Relaxed structures: MgZn3S4

In MgZn3S4, every Mg atom was replaced by Be, Ca or Cd. Each began in the structure of MgZn3S4, and the atoms and the lattice relaxed within its symmetry.

BeZn3S4 (P3m1), relaxed in PBEsol (VASP):
{"group": "P3m1", "cell": {"a": 3.695, "c": 12.174}, "sites": [["Be", "1b", "1/3", "2/3", 0.251], ["S", "1a", 0, 0, 0.2002], ["S", "1a", 0, 0, 0.6816], ["S", "1b", "1/3", "2/3", 0.4232], ["S", "1c", "2/3", "1/3", 0.9405], ["Zn", "1a", 0, 0, 0.0101], ["Zn", "1a", 0, 0, 0.4925], ["Zn", "1c", "2/3", "1/3", 0.751]]}

CdZn3S4 (P3m1), held on the lattice of MgZn3S4, relaxed in PBEsol (VASP):
{"group": "P3m1", "cell": {"a": 3.833, "c": 12.593}, "sites": [["Cd", "1b", "1/3", "2/3", 0.2549], ["S", "1a", 0, 0, 0.1709], ["S", "1a", 0, 0, 0.6918], ["S", "1b", "1/3", "2/3", 0.452], ["S", "1c", "2/3", "1/3", 0.9324], ["Zn", "1a", 0, 0, 0.5093], ["Zn", "1a", 0, 0, 0.9892], ["Zn", "1c", "2/3", "1/3", 0.7495]]}
